Relaxed structures: W2Se3S

Biaxial strain was applied to W2Se3S in the (100) plane. Positive strain is tensile. Indices refer to the conventional cell of the ordered crystal (Cm). On the hexagonal axes of the simpler crystal in which Se and S aren't told apart, (100) is of the type {0001}. The atoms and the rest of the lattice relaxed, so that the only stress is the imposed one.

W2Se3S (Cm), relaxed in LDA (GPAW):
{"group": "Cm", "cell": {"a": 12.796, "b": 3.22, "c": 5.573, "beta": 98.18}, "sites": [["S", "2a", 0.3774, 0.5, 0.2938], ["Se", "2a", 0.1279, 0.5, 0.8757], ["Se", "2a", 0.1309, 0, 0.3756], ["Se", "2a", 0.3643, 0, 0.7884], ["W", "2a", 0.4964, 0.5, 0.002], ["W", "2a", 0.497, 0, 0.4958]]}

W2Se3S (Cm), relaxed in r2SCAN+rVV10 (VASP):
{"group": "Cm", "cell": {"a": 13.175, "b": 3.267, "c": 5.655, "beta": 98.03}, "sites": [["S", "2a", 0.3807, 0.5, 0.2949], ["Se", "2a", 0.1242, 0.5, 0.874], ["Se", "2a", 0.1272, 0, 0.3745], ["Se", "2a", 0.3683, 0, 0.79], ["W", "2a", 0.4965, 0.5, 0.0023], ["W", "2a", 0.497, 0, 0.4957]]}

W2Se3S (Cm), relaxed in optB88-vdW (CP2K):
{"group": "Cm", "cell": {"a": 13.27, "b": 3.305, "c": 5.72, "beta": 98.01}, "sites": [["S", "2a", 0.3809, 0.5, 0.2953], ["Se", "2a", 0.1245, 0.5, 0.874], ["Se", "2a", 0.1281, 0, 0.3743], ["Se", "2a", 0.3673, 0, 0.7899], ["W", "2a", 0.4963, 0.5, 0.0028], ["W", "2a", 0.4969, 0, 0.495]]}

W2Se3S (Cm), -3% biaxial strain in the (100) plane, relaxed in PBE+D3(BJ) (VASP):
{"group": "Cm", "cell": {"a": 12.98, "b": 3.155, "c": 5.461, "beta": 97.91}, "sites": [["S", "2a", 0.3751, 0.5, 0.2929], ["Se", "2a", 0.1307, 0.5, 0.8769], ["Se", "2a", 0.1332, 0, 0.3762], ["Se", "2a", 0.3616, 0, 0.7876], ["W", "2a", 0.4964, 0.5, 0.0011], ["W", "2a", 0.4969, 0, 0.4967]]}

W2Se3S (Cm), -3% biaxial strain in the (100) plane, relaxed in r2SCAN+rVV10 (VASP):
{"group": "Cm", "cell": {"a": 13.41, "b": 3.169, "c": 5.485, "beta": 97.66}, "sites": [["S", "2a", 0.3803, 0.5, 0.2946], ["Se", "2a", 0.125, 0.5, 0.8744], ["Se", "2a", 0.1273, 0, 0.3745], ["Se", "2a", 0.3676, 0, 0.7898], ["W", "2a", 0.4966, 0.5, 0.0013], ["W", "2a", 0.497, 0, 0.4967]]}

W2Se3S (Cm), -3% biaxial strain in the (100) plane, relaxed in optB88-vdW (CP2K):
{"group": "Cm", "cell": {"a": 13.51, "b": 3.205, "c": 5.549, "beta": 97.61}, "sites": [["S", "2a", 0.1193, 0, 0.7048], ["Se", "2a", 0.1333, 0.5, 0.2101], ["Se", "2a", 0.372, 0.5, 0.6258], ["Se", "2a", 0.3747, 0, 0.1258], ["W", "2a", 0.0032, 0.5, 0.5038], ["W", "2a", 0.0036, 0, 0.9984]]}

W2Se3S (Cm), -1.5% biaxial strain in the (100) plane, relaxed in PBE+D3(BJ) (VASP):
{"group": "Cm", "cell": {"a": 12.875, "b": 3.204, "c": 5.545, "beta": 98.1}, "sites": [["S", "2a", 0.3755, 0.5, 0.2931], ["Se", "2a", 0.1302, 0.5, 0.8766], ["Se", "2a", 0.133, 0, 0.3761], ["Se", "2a", 0.3621, 0, 0.7877], ["W", "2a", 0.4963, 0.5, 0.0017], ["W", "2a", 0.4969, 0, 0.4961]]}

W2Se3S (Cm), -1.5% biaxial strain in the (100) plane, relaxed in r2SCAN+rVV10 (VASP):
{"group": "Cm", "cell": {"a": 13.292, "b": 3.218, "c": 5.57, "beta": 97.85}, "sites": [["S", "2a", 0.3805, 0.5, 0.2948], ["Se", "2a", 0.1245, 0.5, 0.8742], ["Se", "2a", 0.1272, 0, 0.3745], ["Se", "2a", 0.368, 0, 0.7899], ["W", "2a", 0.4966, 0.5, 0.0018], ["W", "2a", 0.497, 0, 0.4962]]}

W2Se3S (Cm), -1.5% biaxial strain in the (100) plane, relaxed in optB88-vdW (CP2K):
{"group": "Cm", "cell": {"a": 13.39, "b": 3.255, "c": 5.635, "beta": 97.82}, "sites": [["S", "2a", 0.3808, 0.5, 0.2952], ["Se", "2a", 0.1249, 0.5, 0.8741], ["Se", "2a", 0.128, 0, 0.3743], ["Se", "2a", 0.367, 0, 0.7899], ["W", "2a", 0.4963, 0.5, 0.0022], ["W", "2a", 0.4969, 0, 0.4956]]}

W2Se3S (Cm), +1.5% biaxial strain in the (100) plane, relaxed in PBE+D3(BJ) (VASP):
{"group": "Cm", "cell": {"a": 12.671, "b": 3.302, "c": 5.714, "beta": 98.46}, "sites": [["S", "2a", 0.124, 0, 0.7065], ["Se", "2a", 0.1371, 0.5, 0.2121], ["Se", "2a", 0.3673, 0.5, 0.624], ["Se", "2a", 0.3709, 0, 0.1239], ["W", "2a", 0.0031, 0.5, 0.5049], ["W", "2a", 0.0038, 0, 0.9974]]}

W2Se3S (Cm), +1.5% biaxial strain in the (100) plane, relaxed in r2SCAN+rVV10 (VASP):
{"group": "Cm", "cell": {"a": 13.062, "b": 3.316, "c": 5.74, "beta": 98.23}, "sites": [["S", "2a", 0.1192, 0, 0.7051], ["Se", "2a", 0.1315, 0.5, 0.21], ["Se", "2a", 0.3729, 0.5, 0.6255], ["Se", "2a", 0.3762, 0, 0.1261], ["W", "2a", 0.0029, 0.5, 0.5048], ["W", "2a", 0.0035, 0, 0.9973]]}

W2Se3S (Cm), +1.5% biaxial strain in the (100) plane, relaxed in optB88-vdW (CP2K):
{"group": "Cm", "cell": {"a": 13.154, "b": 3.354, "c": 5.806, "beta": 98.22}, "sites": [["S", "2a", 0.3809, 0.5, 0.2953], ["Se", "2a", 0.1242, 0.5, 0.874], ["Se", "2a", 0.1281, 0, 0.3744], ["Se", "2a", 0.3675, 0, 0.7898], ["W", "2a", 0.4962, 0.5, 0.0033], ["W", "2a", 0.4969, 0, 0.4945]]}

W2Se3S (Cm), +3% biaxial strain in the (100) plane, relaxed in PBE+D3(BJ) (VASP):
{"group": "Cm", "cell": {"a": 12.572, "b": 3.35, "c": 5.799, "beta": 98.65}, "sites": [["S", "2a", 0.3763, 0.5, 0.2936], ["Se", "2a", 0.1287, 0.5, 0.8759], ["Se", "2a", 0.1325, 0, 0.3759], ["Se", "2a", 0.3633, 0, 0.7881], ["W", "2a", 0.4962, 0.5, 0.0031], ["W", "2a", 0.497, 0, 0.4946]]}

W2Se3S (Cm), +3% biaxial strain in the (100) plane, relaxed in LDA (GPAW):
{"group": "Cm", "cell": {"a": 12.543, "b": 3.316, "c": 5.74, "beta": 98.61}, "sites": [["S", "2a", 0.3775, 0.5, 0.2939], ["Se", "2a", 0.1275, 0.5, 0.8756], ["Se", "2a", 0.1312, 0, 0.3757], ["Se", "2a", 0.3645, 0, 0.7883], ["W", "2a", 0.4962, 0.5, 0.0029], ["W", "2a", 0.497, 0, 0.4949]]}

W2Se3S (Cm), +3% biaxial strain in the (100) plane, relaxed in r2SCAN+rVV10 (VASP):
{"group": "Cm", "cell": {"a": 12.949, "b": 3.365, "c": 5.825, "beta": 98.43}, "sites": [["S", "2a", 0.381, 0.5, 0.295], ["Se", "2a", 0.1235, 0.5, 0.8739], ["Se", "2a", 0.1272, 0, 0.3745], ["Se", "2a", 0.3687, 0, 0.7901], ["W", "2a", 0.4965, 0.5, 0.0032], ["W", "2a", 0.4971, 0, 0.4947]]}

W2Se3S (Cm), +3% biaxial strain in the (100) plane, relaxed in optB88-vdW (CP2K):
{"group": "Cm", "cell": {"a": 13.039, "b": 3.404, "c": 5.892, "beta": 98.42}, "sites": [["S", "2a", 0.119, 0, 0.7048], ["Se", "2a", 0.1323, 0.5, 0.2101], ["Se", "2a", 0.3718, 0.5, 0.6255], ["Se", "2a", 0.3761, 0, 0.1261], ["W", "2a", 0.0031, 0.5, 0.5061], ["W", "2a", 0.0038, 0, 0.9961]]}

W2Se3S (Cm), +3% biaxial strain in the (100) plane, other dimensions held, relaxed in PBE+D3(BJ) (VASP):
{"group": "Cm", "cell": {"a": 12.78, "b": 3.35, "c": 5.799, "beta": 98.52}, "sites": [["S", "2a", 0.3782, 0.5, 0.2942], ["Se", "2a", 0.1268, 0.5, 0.8752], ["Se", "2a", 0.1305, 0, 0.3755], ["Se", "2a", 0.3652, 0, 0.7887], ["W", "2a", 0.4962, 0.5, 0.0031], ["W", "2a", 0.497, 0, 0.4947]]}

W2Se3S (Cm), +3% biaxial strain in the (100) plane, other dimensions held, relaxed in r2SCAN+rVV10 (VASP):
{"group": "Cm", "cell": {"a": 13.183, "b": 3.365, "c": 5.825, "beta": 98.28}, "sites": [["S", "2a", 0.383, 0.5, 0.2956], ["Se", "2a", 0.1214, 0.5, 0.873], ["Se", "2a", 0.1249, 0, 0.3739], ["Se", "2a", 0.3709, 0, 0.7908], ["W", "2a", 0.4965, 0.5, 0.0032], ["W", "2a", 0.4971, 0, 0.4948]]}

W2Se3S (Cm), +3% biaxial strain in the (100) plane, other dimensions held, relaxed in optB88-vdW (CP2K):
{"group": "Cm", "cell": {"a": 13.281, "b": 3.404, "c": 5.892, "beta": 98.25}, "sites": [["S", "2a", 0.1169, 0, 0.704], ["Se", "2a", 0.1302, 0.5, 0.2093], ["Se", "2a", 0.374, 0.5, 0.6262], ["Se", "2a", 0.3782, 0, 0.127], ["W", "2a", 0.0031, 0.5, 0.506], ["W", "2a", 0.0037, 0, 0.9962]]}
